Relaxed structures: GaAl5As6

In GaAl5As6, every Al atom was replaced by B or In. Each began in the structure of GaAl5As6, and the atoms and the lattice relaxed within its symmetry.

GaAl5As6 (Pmm2), relaxed in rSCAN (GPAW):
{"group": "Pmm2", "cell": {"a": 4.017, "b": 12.054, "c": 5.673}, "sites": [["Al", "1d", 0.5, 0.5, 0.5002], ["Al", "2g", 0, 0.3333, 0.0003], ["Al", "2h", 0.5, 0.1667, 0.4999], ["As", "1b", 0, 0.5, 0.7501], ["As", "1c", 0.5, 0, 0.2512], ["As", "2g", 0, 0.1671, 0.7492], ["As", "2h", 0.5, 0.3334, 0.2501], ["Ga", "1a", 0, 0, 0.9996]]}

GaB5As6 (Pmm2), relaxed in r2SCAN (VASP):
{"group": "Pmm2", "cell": {"a": 3.473, "b": 10.506, "c": 4.943}, "sites": [["As", "1b", 0, 0.5, 0.7434], ["As", "1c", 0.5, 0, 0.3117], ["As", "2g", 0, 0.1887, 0.7374], ["As", "2h", 0.5, 0.3383, 0.2395], ["B", "1d", 0.5, 0.5, 0.4956], ["B", "2g", 0, 0.3423, 0.9959], ["B", "2h", 0.5, 0.1797, 0.5019], ["Ga", "1a", 0, 0, 0.9998]]}

GaB5As6 (Pmm2), relaxed in PBEsol (VASP):
{"group": "Pmm2", "cell": {"a": 3.463, "b": 10.486, "c": 4.931}, "sites": [["As", "1b", 0, 0.5, 0.7432], ["As", "1c", 0.5, 0, 0.3135], ["As", "2g", 0, 0.1894, 0.7369], ["As", "2h", 0.5, 0.3384, 0.2395], ["B", "1d", 0.5, 0.5, 0.4959], ["B", "2g", 0, 0.3426, 0.9965], ["B", "2h", 0.5, 0.18, 0.5016], ["Ga", "1a", 0, 0, 0.9986]]}

GaB5As6 (Pmm2), relaxed in rSCAN (GPAW):
{"group": "Pmm2", "cell": {"a": 3.471, "b": 10.509, "c": 4.943}, "sites": [["As", "1b", 0, 0.5, 0.7434], ["As", "1c", 0.5, 0, 0.3137], ["As", "2g", 0, 0.1895, 0.7369], ["As", "2h", 0.5, 0.3384, 0.2394], ["B", "1d", 0.5, 0.5, 0.4956], ["B", "2g", 0, 0.3425, 0.9959], ["B", "2h", 0.5, 0.1801, 0.5019], ["Ga", "1a", 0, 0, 0.9993]]}

GaIn5As6 (Pmm2), relaxed in r2SCAN (VASP):
{"group": "Pmm2", "cell": {"a": 4.267, "b": 12.821, "c": 6.026}, "sites": [["As", "1b", 0, 0.5, 0.7568], ["As", "1c", 0.5, 0, 0.219], ["As", "2g", 0, 0.1566, 0.757], ["As", "2h", 0.5, 0.3305, 0.2565], ["Ga", "1a", 0, 0, 0.9949], ["In", "1d", 0.5, 0.5, 0.5026], ["In", "2g", 0, 0.3287, 0.0015], ["In", "2h", 0.5, 0.1593, 0.4983]]}

GaIn5As6 (Pmm2), relaxed in PBEsol (VASP):
{"group": "Pmm2", "cell": {"a": 4.254, "b": 12.802, "c": 6.012}, "sites": [["As", "1b", 0, 0.5, 0.7571], ["As", "1c", 0.5, 0, 0.2194], ["As", "2g", 0, 0.1567, 0.7571], ["As", "2h", 0.5, 0.3305, 0.2567], ["Ga", "1a", 0, 0, 0.9956], ["In", "1d", 0.5, 0.5, 0.5021], ["In", "2g", 0, 0.3287, 0.0009], ["In", "2h", 0.5, 0.1593, 0.4982]]}
